GdNi2B2 (C2/c)

The starting structure is that of DyNi2B2 (C2/c), with Dy replaced by Gd.

Method
VASP relaxed the atoms and the lattice in PBE+U, with PBE PAW potentials (B, Ni_pv, Gd), a 520 eV cutoff, Gaussian smearing of 0.1 eV, U = 6 eV on Gd f and 6×6×5 k-points along the computed cell's own vectors. The spins are collinear and spin–orbit coupling is left out, so no moment has an orbital part. An atom's moment is the part within a sphere round it, so the atoms' moments needn't add up to the cell's. In a test, a search of spin orders like the one below ended with antiparallel spins for three in four known antiferromagnets, and with parallel ones for seven in eight ferromagnets.

Computing times, on virtual CPUs of a shared server
Method | k-points | Work | Runs | Total CPU time
PBE+U (VASP) | 6×6×5 | 1 cell of 10 atoms, relaxed | 6 | 3.2 h
A total includes any relaxation, mostly from another method's geometry, and further runs for band edges, spin states, other properties or references, whose cells and meshes can differ.

The PBE+U formation energy is against the pure elements, each relaxed by the same method, and has no fitted corrections. In a test on known compounds, such values lay typically 0.05 eV per atom from measured enthalpies, and over 0.18 in one case of ten. It doesn't show whether the crystal is stable against other compounds.

Structure
The crystal is monoclinic, C2/c (No. 15), with a = 8.443 Å, b = 5.375 Å, c = 6.835 Å, β = 127.0°. These and the sites are of the conventional cell, and the computed one has 10 atoms.

Element | Site | Position | Spin moment in PBE+U (μB)
B | 8f | 0.1713, 0.3242, 0.0258 | −0.01
Ni | 8f | 0.3745, 0.0931, 0.3000 | −0.01
Gd | 4e | 0, 0.1174, 1/4 | 6.90

Results
Net spin moment of the 10-atom cell: PBE+U gives 14.35 μB
Formation energy: PBE+U gives −0.516 eV/atom
Volume: PBE+U gives 12.39 Å³ per atom

In PBE+U the state given has parallel spins, and no gap or one of under 0.1 eV. Its spins started with sizes of 1.5 μB on Ni and 7 μB on Gd. The crystal was first relaxed from a start with the spin of Gd opposed to those of the 3d metals, and two other patterns of signs were then tried at that geometry. The first state is the one given. The nearest other had antiparallel spins that cancel, and lay 3 meV per atom of Gd above it. So small a difference leaves the true order open. The relaxation kept the symmetry of the atoms and their starting spins. Any distortions of under 0.02 Å were then averaged out.